Relaxed structures: Zn3GaO4

One point defect at a time was put into Zn3GaO4: O vacancy; Ga vacancy; Zn-on-Ga antisite. The perfect cell has 32 atoms. Its lattice was held, and the atoms relaxed.

Zn3GaO4 (I-42m), relaxed in r2SCAN:
{"group": "I-42m", "cell": {"a": 4.598, "c": 9.178}, "sites": [["Ga", "2b", 0, 0, 0.5], ["O", "8i", 0.238, 0.238, 0.6199], ["Zn", "2a", 0, 0, 0], ["Zn", "4d", 0, 0.5, 0.25]]}

Zn3GaO4 (I-42m), relaxed in PBEsol:
{"group": "I-42m", "cell": {"a": 4.593, "c": 9.171}, "sites": [["Ga", "2b", 0, 0, 0.5], ["O", "8i", 0.2393, 0.2393, 0.6204], ["Zn", "2a", 0, 0, 0], ["Zn", "4d", 0, 0.5, 0.25]]}

Zn3GaO4 (I-42m), relaxed in r2SCAN+D4:
{"group": "I-42m", "cell": {"a": 4.584, "c": 9.149}, "sites": [["Ga", "2b", 0, 0, 0.5], ["O", "8i", 0.2382, 0.2382, 0.62], ["Zn", "2a", 0, 0, 0], ["Zn", "4d", 0, 0.5, 0.25]]}

A neutral O vacancy in Zn3GaO4 (I-42m), 32-atom cell, relaxed in r2SCAN:
31
Lattice="4.5976 -4.5976 0 -4.5976 -4.5976 0 0 4.5976 -9.1778" pbc="T T T"
Zn 0.011 -4.608 -9.108
Ga 2.302 -2.302 -9.122
O -1.101 -1.266 -8.18
O 1.266 1.101 -8.18
O 1.219 -3.401 -8.046
O 3.401 -1.219 -8.046
Zn -0.033 -2.346 -6.817
Zn -2.432 -0.247 -6.806
Zn 2.346 0.033 -6.817
Zn 0.247 2.432 -6.806
O -1.105 1.105 -5.772
O 1.094 -1.094 -5.698
O -1.071 -3.527 -5.593
Zn -2.552 -2.045 -4.824
Ga -0.028 0.028 -4.652
Zn 2.312 -2.312 -4.604
Ga 0.132 -4.73 -4.537
O -3.538 -3.497 -3.52
O -1.101 -1.059 -3.52
O -1.211 -5.695 -3.384
O 1.097 -3.387 -3.384
Zn -0.006 -6.885 -2.34
Zn 2.288 -4.591 -2.34
Zn -2.363 -4.546 -2.308
Zn -0.051 -2.234 -2.308
O 1.24 -5.837 -1.121
O -1.222 -3.376 -1.089
O 3.423 -3.423 -1.112
O 1.196 -1.196 -1.065
Zn 0.017 -4.614 -0.034
Ga 2.319 -2.319 -0.017

A neutral O vacancy in Zn3GaO4 (I-42m), 32-atom cell, relaxed in PBEsol:
31
Lattice="4.5926 -4.5926 0 -4.5926 -4.5926 0 0 4.5926 -9.1713" pbc="T T T"
Zn 0.01 -4.603 -9.108
Ga 2.304 -2.304 -9.111
O -1.123 -1.239 -8.147
O 1.239 1.123 -8.147
O 1.217 -3.411 -8.027
O 3.411 -1.217 -8.027
Zn -0.03 -2.331 -6.827
Zn -2.429 -0.23 -6.77
Zn 2.331 0.03 -6.827
Zn 0.23 2.429 -6.77
O -1.107 1.107 -5.766
O 1.098 -1.098 -5.695
O -1.094 -3.499 -5.614
Zn -2.504 -2.089 -4.827
Ga 0.122 -4.715 -4.59
Zn 2.311 -2.311 -4.598
Ga -0.027 0.027 -4.639
O -3.516 -3.476 -3.52
O -1.117 -1.077 -3.52
O -1.181 -5.69 -3.402
O 1.098 -3.412 -3.402
Zn -0.004 -6.881 -2.329
Zn 2.288 -4.589 -2.329
Zn -2.345 -4.55 -2.314
Zn -0.043 -2.248 -2.314
O 1.233 -5.825 -1.114
O -1.214 -3.379 -1.094
O 3.417 -3.417 -1.106
O 1.189 -1.189 -1.082
Zn 0.014 -4.606 -0.026
Ga 2.307 -2.307 -0.009

A neutral O vacancy in Zn3GaO4 (I-42m), 32-atom cell, relaxed in r2SCAN+D4:
31
Lattice="4.5838 -4.5838 0 -4.5838 -4.5838 0 0 4.5838 -9.1494" pbc="T T T"
Zn 0.01 -4.594 -9.08
Ga 2.296 -2.296 -9.089
O -1.094 -1.264 -8.155
O 1.264 1.094 -8.155
O 1.217 -3.395 -8.016
O 3.395 -1.217 -8.016
Zn -0.035 -2.34 -6.793
Zn -2.422 -0.251 -6.782
Zn 2.34 0.035 -6.793
Zn 0.251 2.422 -6.782
O -1.103 1.103 -5.761
O 1.092 -1.092 -5.683
O -1.06 -3.524 -5.571
Zn -2.561 -2.023 -4.813
Zn 2.306 -2.306 -4.592
Ga -0.029 0.029 -4.641
Ga 0.134 -4.718 -4.519
O -3.526 -3.483 -3.514
O -1.1 -1.058 -3.514
O -1.211 -5.677 -3.372
O 1.093 -3.372 -3.372
Zn -0.005 -6.863 -2.334
Zn 2.279 -4.579 -2.334
Zn -2.36 -4.529 -2.3
Zn -0.055 -2.224 -2.3
O 1.238 -5.822 -1.117
O -1.218 -3.366 -1.085
O 3.414 -3.414 -1.11
O 1.191 -1.191 -1.062
Zn 0.017 -4.601 -0.038
Ga 2.313 -2.313 -0.018

A neutral Ga vacancy in Zn3GaO4 (I-42m), 32-atom cell, relaxed in r2SCAN:
{"group": "I-4m2", "cell": {"a": 6.502, "c": 18.356}, "sites": [["Ga", "2a", 0, 0, 0], ["Ga", "2c", 0, 0.5, 0.25], ["Ga", "2d", 0, 0.5, 0.75], ["O", "8i", 0, 0.2355, 0.0604], ["O", "8i", 0, 0.2558, 0.806], ["O", "8i", 0, 0.2666, 0.3105], ["O", "8i", 0, 0.2671, 0.5688], ["Zn", "4e", 0, 0, 0.2529], ["Zn", "4f", 0, 0.5, 0.5042], ["Zn", "16j", 0.2443, 0.2498, 0.6225]]}

A neutral Ga vacancy in Zn3GaO4 (I-42m), 32-atom cell, relaxed in PBEsol:
{"group": "I-4m2", "cell": {"a": 6.495, "c": 18.343}, "sites": [["Ga", "2a", 0, 0, 0], ["Ga", "2c", 0, 0.5, 0.25], ["Ga", "2d", 0, 0.5, 0.75], ["O", "8i", 0, 0.2369, 0.0606], ["O", "8i", 0, 0.2549, 0.8063], ["O", "8i", 0, 0.2653, 0.5682], ["O", "8i", 0, 0.2657, 0.3109], ["Zn", "4e", 0, 0, 0.253], ["Zn", "4f", 0, 0.5, 0.5045], ["Zn", "16j", 0.2439, 0.2503, 0.6224]]}

A neutral Ga vacancy in Zn3GaO4 (I-42m), 32-atom cell, relaxed in r2SCAN+D4:
{"group": "I-4m2", "cell": {"a": 6.482, "c": 18.299}, "sites": [["Ga", "2a", 0, 0, 0], ["Ga", "2c", 0, 0.5, 0.25], ["Ga", "2d", 0, 0.5, 0.75], ["O", "8i", 0, 0.2356, 0.0605], ["O", "8i", 0, 0.2559, 0.8062], ["O", "8i", 0, 0.266, 0.5681], ["O", "8i", 0, 0.2663, 0.3106], ["Zn", "4e", 0, 0, 0.2528], ["Zn", "4f", 0, 0.5, 0.5039], ["Zn", "16j", 0.2439, 0.2496, 0.6224]]}

A neutral Zn-on-Ga antisite in Zn3GaO4 (I-42m), 32-atom cell, relaxed in r2SCAN:
{"group": "I-4m2", "cell": {"a": 6.502, "c": 18.356}, "sites": [["Ga", "2a", 0, 0, 0], ["Ga", "2c", 0, 0.5, 0.25], ["Ga", "2d", 0, 0.5, 0.75], ["O", "8i", 0, 0.238, 0.0599], ["O", "8i", 0, 0.2491, 0.5633], ["O", "8i", 0, 0.2609, 0.809], ["O", "8i", 0, 0.2625, 0.31], ["Zn", "2b", 0, 0, 0.5], ["Zn", "4e", 0, 0, 0.2505], ["Zn", "4f", 0, 0.5, 0.5016], ["Zn", "16j", 0.2486, 0.2502, 0.6244]]}

A neutral Zn-on-Ga antisite in Zn3GaO4 (I-42m), 32-atom cell, relaxed in PBEsol:
{"group": "I-4m2", "cell": {"a": 6.495, "c": 18.343}, "sites": [["Ga", "2a", 0, 0, 0], ["Ga", "2c", 0, 0.5, 0.25], ["Ga", "2d", 0, 0.5, 0.75], ["O", "8i", 0, 0.2394, 0.0601], ["O", "8i", 0, 0.2489, 0.5632], ["O", "8i", 0, 0.2597, 0.8093], ["O", "8i", 0, 0.2614, 0.3103], ["Zn", "2b", 0, 0, 0.5], ["Zn", "4e", 0, 0, 0.2505], ["Zn", "4f", 0, 0.5, 0.5017], ["Zn", "16j", 0.2486, 0.2503, 0.6243]]}

A neutral Zn-on-Ga antisite in Zn3GaO4 (I-42m), 32-atom cell, relaxed in r2SCAN+D4:
{"group": "I-4m2", "cell": {"a": 6.482, "c": 18.299}, "sites": [["Ga", "2a", 0, 0, 0], ["Ga", "2c", 0, 0.5, 0.25], ["Ga", "2d", 0, 0.5, 0.75], ["O", "8i", 0, 0.2382, 0.06], ["O", "8i", 0, 0.2491, 0.5633], ["O", "8i", 0, 0.2607, 0.809], ["O", "8i", 0, 0.2623, 0.31], ["Zn", "2b", 0, 0, 0.5], ["Zn", "4e", 0, 0, 0.2505], ["Zn", "4f", 0, 0.5, 0.5015], ["Zn", "16j", 0.2486, 0.2502, 0.6244]]}
